Relaxed structures: Cd2HgSe2Te

In Cd2HgSe2Te, every Hg atom was replaced by Mg, Zn or Pb. Each began in the structure of Cd2HgSe2Te, and the atoms and the lattice relaxed within its symmetry.

Cd2HgSe2Te (P3m1), relaxed in PBEsol (VASP):
{"group": "P3m1", "cell": {"a": 4.414, "c": 10.794}, "sites": [["Cd", "1a", 0, 0, 0.0143], ["Cd", "1c", "2/3", "1/3", 0.334], ["Hg", "1b", "1/3", "2/3", 0.6527], ["Se", "1b", "1/3", "2/3", 0.4072], ["Se", "1c", "2/3", "1/3", 0.0884], ["Te", "1a", 0, 0, 0.7534]]}

Cd2HgSe2Te (P3m1), relaxed in LDA (Quantum ESPRESSO):
{"group": "P3m1", "cell": {"a": 4.357, "c": 10.664}, "sites": [["Cd", "1a", 0, 0, 0.0152], ["Cd", "1c", "2/3", "1/3", 0.334], ["Hg", "1b", "1/3", "2/3", 0.6512], ["Se", "1b", "1/3", "2/3", 0.4065], ["Se", "1c", "2/3", "1/3", 0.0887], ["Te", "1a", 0, 0, 0.7544]]}

Cd2HgSe2Te (P3m1), relaxed in SCAN (VASP):
{"group": "P3m1", "cell": {"a": 4.432, "c": 10.78}, "sites": [["Cd", "1a", 0, 0, 0.0142], ["Cd", "1c", "2/3", "1/3", 0.3358], ["Hg", "1b", "1/3", "2/3", 0.6557], ["Se", "1b", "1/3", "2/3", 0.4072], ["Se", "1c", "2/3", "1/3", 0.0874], ["Te", "1a", 0, 0, 0.7497]]}

Cd2MgSe2Te (P3m1), relaxed in r2SCAN (VASP):
{"group": "P3m1", "cell": {"a": 4.413, "c": 10.771}, "sites": [["Cd", "1a", 0, 0, 0.0103], ["Cd", "1c", "2/3", "1/3", 0.3357], ["Mg", "1b", "1/3", "2/3", 0.6525], ["Se", "1b", "1/3", "2/3", 0.4145], ["Se", "1c", "2/3", "1/3", 0.0893], ["Te", "1a", 0, 0, 0.7477]]}

Cd2MgSe2Te (P3m1), relaxed in PBEsol (VASP):
{"group": "P3m1", "cell": {"a": 4.381, "c": 10.721}, "sites": [["Cd", "1a", 0, 0, 0.0111], ["Cd", "1c", "2/3", "1/3", 0.335], ["Mg", "1b", "1/3", "2/3", 0.652], ["Se", "1b", "1/3", "2/3", 0.4129], ["Se", "1c", "2/3", "1/3", 0.0892], ["Te", "1a", 0, 0, 0.7498]]}

Cd2MgSe2Te (P3m1), relaxed in LDA (Quantum ESPRESSO):
{"group": "P3m1", "cell": {"a": 4.322, "c": 10.585}, "sites": [["Cd", "1a", 0, 0, 0.0116], ["Cd", "1c", "2/3", "1/3", 0.335], ["Mg", "1b", "1/3", "2/3", 0.6518], ["Se", "1b", "1/3", "2/3", 0.4124], ["Se", "1c", "2/3", "1/3", 0.0893], ["Te", "1a", 0, 0, 0.7499]]}

Cd2ZnSe2Te (P3m1), relaxed in r2SCAN (VASP):
{"group": "P3m1", "cell": {"a": 4.334, "c": 10.61}, "sites": [["Cd", "1a", 0, 0, 0.0041], ["Cd", "1c", "2/3", "1/3", 0.34], ["Se", "1b", "1/3", "2/3", 0.4239], ["Se", "1c", "2/3", "1/3", 0.0899], ["Te", "1a", 0, 0, 0.7373], ["Zn", "1b", "1/3", "2/3", 0.6548]]}

Cd2ZnSe2Te (P3m1), relaxed in PBEsol (VASP):
{"group": "P3m1", "cell": {"a": 4.302, "c": 10.526}, "sites": [["Cd", "1a", 0, 0, 0.004], ["Cd", "1c", "2/3", "1/3", 0.3398], ["Se", "1b", "1/3", "2/3", 0.4237], ["Se", "1c", "2/3", "1/3", 0.0895], ["Te", "1a", 0, 0, 0.7377], ["Zn", "1b", "1/3", "2/3", 0.6554]]}

Cd2ZnSe2Te (P3m1), relaxed in LDA (Quantum ESPRESSO):
{"group": "P3m1", "cell": {"a": 4.246, "c": 10.388}, "sites": [["Cd", "1a", 0, 0, 0.0044], ["Cd", "1c", "2/3", "1/3", 0.3397], ["Se", "1b", "1/3", "2/3", 0.4234], ["Se", "1c", "2/3", "1/3", 0.0896], ["Te", "1a", 0, 0, 0.7378], ["Zn", "1b", "1/3", "2/3", 0.6551]]}

Cd2PbSe2Te (P3m1), unstable to distortion according to a learned potential, relaxed in r2SCAN (VASP):
{"group": "P3m1", "cell": {"a": 4.399, "c": 12.116}, "sites": [["Cd", "1a", 0, 0, 0.0279], ["Cd", "1c", "2/3", "1/3", 0.3146], ["Pb", "1b", "1/3", "2/3", 0.6483], ["Se", "1b", "1/3", "2/3", 0.3822], ["Se", "1c", "2/3", "1/3", 0.0897], ["Te", "1a", 0, 0, 0.7872]]}

Cd2PbSe2Te (P3m1), unstable to distortion according to a learned potential, relaxed in PBEsol (VASP):
{"group": "P3m1", "cell": {"a": 4.359, "c": 11.991}, "sites": [["Cd", "1a", 0, 0, 0.027], ["Cd", "1c", "2/3", "1/3", 0.3147], ["Pb", "1b", "1/3", "2/3", 0.6471], ["Se", "1b", "1/3", "2/3", 0.3838], ["Se", "1c", "2/3", "1/3", 0.0902], ["Te", "1a", 0, 0, 0.7873]]}

Cd2PbSe2Te (P3m1), unstable to distortion according to a learned potential, relaxed in LDA (Quantum ESPRESSO):
{"group": "P3m1", "cell": {"a": 4.296, "c": 11.846}, "sites": [["Cd", "1a", 0, 0, 0.0271], ["Cd", "1c", "2/3", "1/3", 0.3146], ["Pb", "1b", "1/3", "2/3", 0.6462], ["Se", "1b", "1/3", "2/3", 0.3837], ["Se", "1c", "2/3", "1/3", 0.0906], ["Te", "1a", 0, 0, 0.7878]]}

Cd2PbSe2Te (P3m1), unstable to distortion according to a learned potential, relaxed in SCAN (VASP):
{"group": "P3m1", "cell": {"a": 4.382, "c": 12.066}, "sites": [["Cd", "1a", 0, 0, 0.0284], ["Cd", "1c", "2/3", "1/3", 0.3141], ["Pb", "1b", "1/3", "2/3", 0.6478], ["Se", "1b", "1/3", "2/3", 0.3824], ["Se", "1c", "2/3", "1/3", 0.0896], ["Te", "1a", 0, 0, 0.7877]]}

Cd2PbSe2Te (P3m1), held on the lattice of Cd2HgSe2Te, relaxed in r2SCAN (VASP):
{"group": "P3m1", "cell": {"a": 4.451, "c": 10.878}, "sites": [["Cd", "1a", 0, 0, 0.0431], ["Cd", "1c", "2/3", "1/3", 0.3226], ["Pb", "1b", "1/3", "2/3", 0.6456], ["Se", "1b", "1/3", "2/3", 0.3705], ["Se", "1c", "2/3", "1/3", 0.0818], ["Te", "1a", 0, 0, 0.7864]]}

Cd2PbSe2Te (P3m1), held on the lattice of Cd2HgSe2Te, relaxed in PBEsol (VASP):
{"group": "P3m1", "cell": {"a": 4.414, "c": 10.794}, "sites": [["Cd", "1a", 0, 0, 0.0432], ["Cd", "1c", "2/3", "1/3", 0.3224], ["Pb", "1b", "1/3", "2/3", 0.6451], ["Se", "1b", "1/3", "2/3", 0.3711], ["Se", "1c", "2/3", "1/3", 0.0813], ["Te", "1a", 0, 0, 0.7869]]}

Cd2PbSe2Te (P3m1), held on the lattice of Cd2HgSe2Te, relaxed in LDA (Quantum ESPRESSO):
{"group": "P3m1", "cell": {"a": 4.357, "c": 10.665}, "sites": [["Cd", "1a", 0, 0, 0.0446], ["Cd", "1c", "2/3", "1/3", 0.323], ["Pb", "1b", "1/3", "2/3", 0.6441], ["Se", "1b", "1/3", "2/3", 0.3696], ["Se", "1c", "2/3", "1/3", 0.0814], ["Te", "1a", 0, 0, 0.7873]]}
